Relaxed structures: Zr6AuSn

In Zr6AuSn, every Au atom was replaced by Cu, Zn or Rh. Each began in the structure of Zr6AuSn, and the atoms and the lattice relaxed within its symmetry.

Zr6AuSn (Pm-3), relaxed in SG4 (VASP):
{"group": "Pm-3", "cell": {"a": 5.505}, "sites": [["Au", "1a", 0, 0, 0], ["Sn", "1b", 0.5, 0.5, 0.5], ["Zr", "6f", 0, 0.5, 0.2451]]}

Zr6AuSn (Pm-3), relaxed in LDA (VASP):
{"group": "Pm-3", "cell": {"a": 5.459}, "sites": [["Au", "1a", 0, 0, 0], ["Sn", "1b", 0.5, 0.5, 0.5], ["Zr", "6f", 0, 0.5, 0.2448]]}

Zr6AuSn (Pm-3), relaxed in r2SCAN+D3(BJ)+SOC (our DFT code):
{"group": "Pm-3", "cell": {"a": 5.527}, "sites": [["Au", "1a", 0, 0, 0], ["Sn", "1b", 0.5, 0.5, 0.5], ["Zr", "6f", 0, 0.5, 0.2444]]}

Zr6CuSn (Pm-3), relaxed in SG4 (VASP):
{"group": "Pm-3", "cell": {"a": 5.479}, "sites": [["Cu", "1a", 0, 0, 0], ["Sn", "1b", 0.5, 0.5, 0.5], ["Zr", "6f", 0, 0.5, 0.2444]]}

Zr6CuSn (Pm-3), relaxed in LDA (VASP):
{"group": "Pm-3", "cell": {"a": 5.427}, "sites": [["Cu", "1a", 0, 0, 0], ["Sn", "1b", 0.5, 0.5, 0.5], ["Zr", "6f", 0, 0.5, 0.2438]]}

Zr6CuSn (Pm-3), relaxed in r2SCAN+D3(BJ)+SOC (our DFT code):
{"group": "Pm-3", "cell": {"a": 5.499}, "sites": [["Cu", "1a", 0, 0, 0], ["Sn", "1b", 0.5, 0.5, 0.5], ["Zr", "6f", 0, 0.5, 0.2437]]}

Zr6CuSn (Pm-3), relaxed in HSE06 (our DFT code):
{"group": "Pm-3", "cell": {"a": 5.539}, "sites": [["Cu", "1a", 0, 0, 0], ["Sn", "1b", 0.5, 0.5, 0.5], ["Zr", "6f", 0, 0.5, 0.2436]]}

Zr6ZnSn (Pm-3), relaxed in PBEsol (our DFT code):
{"group": "Pm-3", "cell": {"a": 5.501}, "sites": [["Sn", "1b", 0.5, 0.5, 0.5], ["Zn", "1a", 0, 0, 0], ["Zr", "6f", 0, 0.5, 0.2455]]}

Zr6ZnSn (Pm-3), relaxed in SG4 (VASP):
{"group": "Pm-3", "cell": {"a": 5.511}, "sites": [["Sn", "1b", 0.5, 0.5, 0.5], ["Zn", "1a", 0, 0, 0], ["Zr", "6f", 0, 0.5, 0.2457]]}

Zr6ZnSn (Pm-3), relaxed in LDA (VASP):
{"group": "Pm-3", "cell": {"a": 5.457}, "sites": [["Sn", "1b", 0.5, 0.5, 0.5], ["Zn", "1a", 0, 0, 0], ["Zr", "6f", 0, 0.5, 0.2449]]}

Zr6ZnSn (Pm-3), relaxed in r2SCAN+D3(BJ)+SOC (our DFT code):
{"group": "Pm-3", "cell": {"a": 5.536}, "sites": [["Sn", "1b", 0.5, 0.5, 0.5], ["Zn", "1a", 0, 0, 0], ["Zr", "6f", 0, 0.5, 0.2451]]}

Zr6ZnSn (Pm-3), relaxed in HSE06 (our DFT code):
{"group": "Pm-3", "cell": {"a": 5.567}, "sites": [["Sn", "1b", 0.5, 0.5, 0.5], ["Zn", "1a", 0, 0, 0], ["Zr", "6f", 0, 0.5, 0.2454]]}

Zr6RhSn (Pm-3), relaxed in SG4 (VASP):
{"group": "Pm-3", "cell": {"a": 5.464}, "sites": [["Rh", "1a", 0, 0, 0], ["Sn", "1b", 0.5, 0.5, 0.5], ["Zr", "6f", 0, 0.5, 0.2423]]}

Zr6RhSn (Pm-3), relaxed in LDA (VASP):
{"group": "Pm-3", "cell": {"a": 5.414}, "sites": [["Rh", "1a", 0, 0, 0], ["Sn", "1b", 0.5, 0.5, 0.5], ["Zr", "6f", 0, 0.5, 0.2418]]}

Zr6RhSn (Pm-3), relaxed in r2SCAN+D3(BJ)+SOC (our DFT code):
{"group": "Pm-3", "cell": {"a": 5.49}, "sites": [["Rh", "1a", 0, 0, 0], ["Sn", "1b", 0.5, 0.5, 0.5], ["Zr", "6f", 0, 0.5, 0.241]]}

Zr6RhSn (Pm-3), relaxed in HSE06 (our DFT code):
{"group": "Pm-3", "cell": {"a": 5.516}, "sites": [["Rh", "1a", 0, 0, 0], ["Sn", "1b", 0.5, 0.5, 0.5], ["Zr", "6f", 0, 0.5, 0.2401]]}
